Relaxed structures: Mg4SiGeO8

In Mg4SiGeO8, every Si atom was replaced by Ti or Sn. Each began in the structure of Mg4SiGeO8, and the atoms and the lattice relaxed within its symmetry.

Mg4SiGeO8 (P3m1), relaxed in SCAN+rVV10 (VASP):
{"group": "P3m1", "cell": {"a": 5.924, "c": 4.844}, "sites": [["Ge", "1b", "1/3", "2/3", 0.0628], ["Mg", "1a", 0, 0, 0.0075], ["Mg", "3d", 0.5018, 0.0036, 0.4973], ["O", "1b", "1/3", "2/3", 0.7073], ["O", "1c", "2/3", "1/3", 0.262], ["O", "3d", 0.1799, 0.3598, 0.2349], ["O", "3d", 0.3768, 0.1884, 0.7788], ["Si", "1c", "2/3", "1/3", 0.9274]]}

Mg4SiGeO8 (P3m1), relaxed in r2SCAN+D3(BJ)-ATM (our DFT code):
{"group": "P3m1", "cell": {"a": 5.945, "c": 4.849}, "sites": [["Ge", "1b", "1/3", "2/3", 0.0636], ["Mg", "1a", 0, 0, 0.0071], ["Mg", "3d", 0.5018, 0.0035, 0.4973], ["O", "1b", "1/3", "2/3", 0.709], ["O", "1c", "2/3", "1/3", 0.2618], ["O", "3d", 0.1805, 0.361, 0.234], ["O", "3d", 0.3777, 0.1888, 0.779], ["Si", "1c", "2/3", "1/3", 0.9273]]}

Mg4SnGeO8 (P3m1), relaxed in r2SCAN (our DFT code):
{"group": "P3m1", "cell": {"a": 6.044, "c": 5.1}, "sites": [["Ge", "1b", "1/3", "2/3", 0.0621], ["Mg", "1a", 0, 0, 0.9739], ["Mg", "3d", 0.0044, 0.5022, 0.5061], ["O", "1b", "1/3", "2/3", 0.7179], ["O", "1c", "2/3", "1/3", 0.3296], ["O", "3d", 0.1832, 0.3665, 0.2248], ["O", "3d", 0.3452, 0.1726, 0.7558], ["Sn", "1c", "2/3", "1/3", 0.9566]]}

Mg4SnGeO8 (P3m1), relaxed in SCAN+rVV10 (VASP):
{"group": "P3m1", "cell": {"a": 6.005, "c": 5.084}, "sites": [["Ge", "1b", "1/3", "2/3", 0.0622], ["Mg", "1a", 0, 0, 0.9738], ["Mg", "3d", 0.0044, 0.5022, 0.5063], ["O", "1b", "1/3", "2/3", 0.7164], ["O", "1c", "2/3", "1/3", 0.3312], ["O", "3d", 0.1821, 0.3643, 0.2255], ["O", "3d", 0.3433, 0.1716, 0.7545], ["Sn", "1c", "2/3", "1/3", 0.9573]]}

Mg4SnGeO8 (P3m1), relaxed in r2SCAN+D3(BJ)-ATM (our DFT code):
{"group": "P3m1", "cell": {"a": 6.02, "c": 5.09}, "sites": [["Ge", "1b", "1/3", "2/3", 0.0618], ["Mg", "1a", 0, 0, 0.9752], ["Mg", "3d", 0.0044, 0.5022, 0.5061], ["O", "1b", "1/3", "2/3", 0.7175], ["O", "1c", "2/3", "1/3", 0.3298], ["O", "3d", 0.1828, 0.3655, 0.2248], ["O", "3d", 0.3444, 0.1722, 0.7555], ["Sn", "1c", "2/3", "1/3", 0.9567]]}
